Relaxed structures: CuSnSbSe3

Films of CuSnSbSe3 were cut with (001), (010), (100) or (110) faces. Each has the bulk's composition, and bare surfaces. Indices refer to the conventional cell of the ordered crystal (P21/m). The in-plane lattice was held at the bulk's, and all atoms relaxed.

CuSnSbSe3 (P21/m), relaxed in PBEsol:
{"group": "P2_1/m", "cell": {"a": 8.244, "b": 3.992, "c": 8.829, "beta": 100.65}, "sites": [["Cu", "2e", 0.0703, 0.75, 0.0757], ["Sb", "2e", 0.3346, 0.25, 0.353], ["Se", "2e", 0.0962, 0.75, 0.3613], ["Se", "2e", 0.2338, 0.25, 0.0164], ["Se", "2e", 0.4181, 0.25, 0.6719], ["Sn", "2e", 0.1707, 0.75, 0.7623]]}

The (001) surface of CuSnSbSe3 (P21/m), 8.7 Å film, relaxed in PBEsol:
12
Lattice="8.2453 0 0 0 3.9924 0 0 0 19.27" pbc="T T F"
Se 2.668 0.998 6.581
Se 6.901 0.998 6.625
Sb 4.447 2.994 6.603
Sn 0.292 2.994 7.628
Cu 6.179 0.998 8.977
Se 4.74 2.994 9.231
Se 0.244 0.998 10.039
Cu 7.05 2.994 10.294
Sn 4.692 0.998 11.642
Se 6.328 2.994 12.645
Sb 0.537 0.998 12.667
Se 2.316 2.994 12.689

The (010) surface of CuSnSbSe3 (P21/m), 10.0 Å film, relaxed in PBEsol:
30
Lattice="8.828 -0.0001 0 -1.5235 8.1034 0 0 0 20.9846" pbc="T T F"
Se 7.123 6.934 6.092
Se 3.191 0.983 6.46
Se 1.942 4.773 6.476
Sn 6.978 0.932 6.585
Sb 4.475 5.327 6.581
Cu 0.972 0.671 7.109
Sb 2.454 2.696 8.282
Se 5.28 3.521 8.448
Sn 1.241 6.786 8.395
Cu 7.046 6.995 8.436
Se 4.206 7.275 8.4
Se -0.349 1.902 8.699
Cu 0.072 0.333 10.492
Se 2.943 0.825 10.492
Sn 5.563 1.374 10.492
Se 2.024 4.873 10.492
Sb 4.702 5.299 10.492
Se 7.528 5.994 10.492
Se -0.349 1.902 12.286
Se 5.28 3.521 12.537
Cu 7.046 6.995 12.549
Sn 1.241 6.786 12.59
Se 4.206 7.275 12.585
Sb 2.454 2.696 12.702
Cu 0.972 0.671 13.876
Sn 6.978 0.932 14.4
Sb 4.475 5.327 14.404
Se 3.191 0.983 14.524
Se 1.942 4.773 14.509
Se 7.123 6.934 14.893

The (100) surface of CuSnSbSe3 (P21/m), 8.1 Å film, relaxed in PBEsol:
12
Lattice="3.9924 0 0 0 8.828 0 0 0 19.7773" pbc="T T F"
Se 2.994 1.816 6.656
Sb 2.994 4.418 7.12
Se 2.994 7.451 8.033
Sn 0.998 0.96 8.412
Se 0.998 4.313 8.871
Cu 0.998 6.837 9.297
Cu 2.994 7.772 10.481
Se 2.994 1.468 10.906
Sn 2.994 4.821 11.366
Se 0.998 7.158 11.745
Sb 0.998 1.363 12.657
Se 0.998 3.965 13.122

The (110) surface of CuSnSbSe3 (P21/m), 10.7 Å film, relaxed in PBEsol:
36
Lattice="8.828 -0.0001 0 -1.5235 9.0335 0 0 0 23.1766" pbc="T T F"
Se 4.428 8.019 6.792
Sn 0.665 7.354 6.91
Se 1.947 4.875 7.337
Cu 6.721 7.808 7.459
Sb 4.503 5.546 7.6
Se -0.135 1.089 7.751
Se 7.585 5.734 8.138
Sb 2.49 1.871 8.375
Se 5.301 2.651 8.58
Sn 6.474 0.198 9.291
Se 1.609 8.401 9.276
Cu -0.834 8.602 9.449
Sn 1.04 5.474 9.962
Se 4.312 6.118 10.187
Cu 6.836 6.462 10.336
Se 1.959 2.829 10.729
Sb 4.877 3.549 11.015
Se 7.499 4.298 11.508
Se 7.11 8.477 11.669
Sb 2.427 0.192 12.161
Se 5.345 0.912 12.448
Cu -1.055 6.312 12.841
Se 1.469 6.656 12.99
Sn 4.741 7.301 13.215
Cu 6.615 4.172 13.728
Sn 0.831 3.543 13.886
Se 4.172 4.374 13.9
Se 2.003 1.09 14.596
Sb 4.815 1.87 14.802
Se 7.024 7.04 15.039
Se 7.44 2.653 15.425
Sb 1.278 7.229 15.577
Cu 7.889 4.966 15.718
Se 3.834 7.899 15.84
Sn 5.117 5.42 16.267
Se 1.353 4.756 16.384
